TiTaO4 (R-3m)

This crystal was derived from HfZrO4 (R-3m; itself made from ZrO2 by substitution) by replacing Hf by Ti, then replacing Zr by Ta.

VASP relaxed the cell in PBEsol, with PBE PAW potentials (O, Ti_sv, Ta_pv), a 520 eV cutoff, Gaussian smearing of 0.1 eV. A copy was also relaxed with the machine-learned potential CHGNet 0.3.0.

Computing times, on virtual CPUs of a shared server
Method | k-points | One run
PBEsol (VASP) | 13×13×13 | 4.2 min on 2 CPUs
CHGNet 0.3.0 | n/a | under 1 s on 1 CPU
One run is the wall time to compute the 6-atom cell from scratch, at fixed geometry with those k-points, plus any analysis of its bands, orbitals and charges, which differs between methods.

A machine-learned potential finds that this structure, once disturbed, distorts and gains at least 157 meV per atom. PBEsol often misses the gap of magnetic compounds like this one. The density of states is a broadened average over interpolated bands, and can be 20% or more from the value at the Fermi level itself. Bulk TiTaO4 was computed with parallel spins. At its relaxed geometry under PBEsol, one antiparallel start ends about 30 meV per magnetic atom higher, and no other order was tried.

Formation energy (eV/atom): PBEsol gives −2.771
Spin moment per atom (μB): PBEsol gives 0.16
Volume per atom (Å³): PBEsol gives 9.80, CHGNet 0.3.0 gives 10.02
Bulk modulus (GPa): CHGNet 0.3.0 gives 255
Density of states at E_F (states/eV per atom): PBEsol gives 0.68

It has no band gap in PBEsol, and the states at the Fermi level are mainly Ti d.

A sample of this composition has been made, with a cell that fits P42/mnm (quoted by Hiroi, 2015).

At 0 K, CHGNet 0.3.0 finds it unstable, with imaginary vibration in a supercell of 48 atoms (down to 293i cm⁻¹).

The crystal is trigonal (R-3m). Its primitive cell in extended XYZ format, in Å:
6
Lattice="-3.5181 0 0 1.7591 -3.0468 0 1.7591 1.0156 5.4828" pbc="T T T"
O -1.759 -1.016 0.717
O 0 0 2.153
O 0 -2.031 3.33
O 1.759 -1.016 4.766
Ta 1.759 -1.016 2.741
Ti 0 0 0